Relaxed structures: NbS2

Sheets with different numbers of (0001) layers were taken from layered NbS2, stacked as in the bulk. Each sheet stands free in vacuum, and its atoms and in-plane lattice relaxed.

A sheet of NbS2 (R-3m), 1 layer, relaxed in r2SCAN+D3(BJ) (VASP):
3
Lattice="3.3767 0 0 -1.6884 2.9243 0 0 0 16.1049" pbc="T T F"
S 0 1.95 6.529
Nb 0 0 8.052
S 1.688 0.975 9.576

A sheet of NbS2 (R-3m), 1 layer, relaxed in rev-vdW-DF2 (Quantum ESPRESSO):
3
Lattice="3.3581 0 0 -1.6791 2.9082 0 0 0 16.1049" pbc="T T F"
S 0 1.939 6.507
Nb 0 0 8.052
S 1.679 0.969 9.598

A sheet of NbS2 (R-3m), 2 layers, relaxed in r2SCAN+D3(BJ) (VASP):
6
Lattice="3.3709 0 0 -1.6855 2.9193 0 0 0 22.145" pbc="T T F"
S 0 1.946 6.527
Nb 0 0 8.055
S 1.685 0.973 9.577
S 0 0 12.568
Nb 1.685 0.973 14.09
S 0 1.946 15.618

A sheet of NbS2 (R-3m), 2 layers, relaxed in rev-vdW-DF2 (Quantum ESPRESSO):
6
Lattice="3.3538 0 0 -1.6769 2.9044 0 0 0 22.145" pbc="T T F"
S 0 1.936 6.491
Nb 0 0 8.043
S 1.677 0.968 9.59
S 0 0 12.555
Nb 1.677 0.968 14.102
S 0 1.936 15.654

A sheet of NbS2 (R-3m), 4 layers, relaxed in r2SCAN+D3(BJ) (VASP):
12
Lattice="3.3684 0 0 -1.6842 2.9171 0 0 0 34.2251" pbc="T T F"
S 0 1.945 6.513
Nb 0 0 8.043
S 1.684 0.972 9.566
S 0 0 12.564
Nb 1.684 0.972 14.089
S 0 1.945 15.614
S 1.684 0.972 18.611
Nb 0 1.945 20.136
S 0 0 21.662
S 0 1.945 24.659
Nb 0 0 26.182
S 1.684 0.972 27.712

A sheet of NbS2 (R-3m), 4 layers, relaxed in rev-vdW-DF2 (Quantum ESPRESSO):
12
Lattice="3.3514 0 0 -1.6757 2.9024 0 0 0 34.2251" pbc="T T F"
S 0 1.935 6.461
Nb 0 0 8.014
S 1.676 0.967 9.561
S 0 0 12.527
Nb 1.676 0.967 14.079
S 0 1.935 15.63
S 1.676 0.967 18.595
Nb 0 1.935 20.146
S 0 0 21.698
S 0 1.935 24.664
Nb 0 0 26.212
S 1.676 0.967 27.764
